Relaxed structures: In2GaTe2Se

Biaxial strain was applied to In2GaTe2Se in the (0001) plane. Positive strain is tensile. The atoms and the rest of the lattice relaxed, so that the only stress is the imposed one.

In2GaTe2Se (P3m1), -1.5% biaxial strain in the (0001) plane, relaxed in PBEsol (VASP):
{"group": "P3m1", "cell": {"a": 4.155, "c": 10.375}, "sites": [["Ga", "1b", "1/3", "2/3", 0.6801], ["In", "1a", 0, 0, 0.9778], ["In", "1c", "2/3", "1/3", 0.34], ["Se", "1c", "2/3", "1/3", 0.8269], ["Te", "1a", 0, 0, 0.5143], ["Te", "1b", "1/3", "2/3", 0.1609]]}

In2GaTe2Se (P3m1), -3% biaxial strain in the (0001) plane, relaxed in PBEsol (VASP):
{"group": "P3m1", "cell": {"a": 4.092, "c": 10.568}, "sites": [["Ga", "1b", "1/3", "2/3", 0.6791], ["In", "1a", 0, 0, 0.9783], ["In", "1c", "2/3", "1/3", 0.3397], ["Se", "1c", "2/3", "1/3", 0.8252], ["Te", "1a", 0, 0, 0.5162], ["Te", "1b", "1/3", "2/3", 0.1615]]}

In2GaTe2Se (P3m1), -4.5% biaxial strain in the (0001) plane, relaxed in PBEsol (VASP):
{"group": "P3m1", "cell": {"a": 4.029, "c": 10.727}, "sites": [["Ga", "1b", "1/3", "2/3", 0.6781], ["In", "1a", 0, 0, 0.9787], ["In", "1c", "2/3", "1/3", 0.3395], ["Se", "1c", "2/3", "1/3", 0.8237], ["Te", "1a", 0, 0, 0.5184], ["Te", "1b", "1/3", "2/3", 0.1615]]}

In2GaTe2Se (P3m1), -4.5% biaxial strain in the (0001) plane, other dimensions held, relaxed in PBEsol (VASP):
{"group": "P3m1", "cell": {"a": 4.029, "c": 10.187}, "sites": [["Ga", "1b", "1/3", "2/3", 0.6801], ["In", "1a", 0, 0, 0.9775], ["In", "1c", "2/3", "1/3", 0.3403], ["Se", "1c", "2/3", "1/3", 0.8226], ["Te", "1a", 0, 0, 0.5191], ["Te", "1b", "1/3", "2/3", 0.1604]]}
